SnGeBr2I2 (P2/m)

This crystal was derived from PbGeBr2I2 (P2/m; itself made from PbI2 by substitution) by replacing Pb by Sn.

Method
rVV10: plane-wave DFT (our DFT code), gave the structure
HSE06@PBE: hybrid DFT (GPAW), at the rVV10 geometry
r2SCAN+rVV10: meta-GGA DFT (our DFT code), relaxed for itself

Computing times, on virtual CPUs of a shared Intel Xeon (Granite Rapids) server
Method | k-points | One run
rVV10 (our DFT code) | 4×6×3 | 23 s on 1 CPU
r2SCAN+rVV10 (our DFT code) | 4×6×3 | 53 s on 1 CPU
HSE06@PBE (GPAW) | 2×3×2 | not given
One run is the wall time to compute the 6-atom cell from scratch, at fixed geometry with those k-points, plus any analysis of its bands, orbitals and charges, which differs between methods.

Spin-orbit coupling is left out of the properties listed below, though the crystal holds I. The formation energy's elemental references include the Br2 molecule and the I2 molecule. In rVV10, the valence edge lies off the points of symmetry and was only roughly located, which at times puts the hole mass 10% or more off. The geometry comes from the rVV10 functional, which tends to make lattice constants too large, by up to about 3%.

Properties
Band gap (eV): rVV10 gives 1.51, HSE06@PBE gives 2.29, r2SCAN+rVV10 gives 1.81
Formation energy (eV/atom): rVV10 gives −0.872, r2SCAN+rVV10 gives −0.762
Volume per atom (Å³): rVV10 gives 35.44, r2SCAN+rVV10 gives 34.74
Bulk modulus (GPa): rVV10 gives 19, r2SCAN+rVV10 gives 17
Harmonic-mean electron mass (m_e): rVV10 gives 0.331
Harmonic-mean hole mass (m_e): rVV10 gives 1.37

In rVV10 the gap is indirect; the valence edge is mainly I p and Sn s; the conduction edge is mainly Ge p and Sn p.

Stability
At 0 K, rVV10 finds it unstable, with imaginary vibration at the zone centre (down to 33i cm⁻¹).

Structure
The crystal is monoclinic, P2/m (No. 10), with a = 6.637 Å, b = 4.290 Å, c = 7.469 Å, β = 91.3°. Its sites are Ge 1f (0, 1/2, 1/2); Br 2m (0.238, 0, 0.658); I 2n (0.294, 1/2, 0.191); Sn 1a (0, 0, 0). Sn has 2 Br at 3.03 and 4 I at 3.21 Å; Ge has 4 Br at 2.90 and 2 I at 3.06 Å.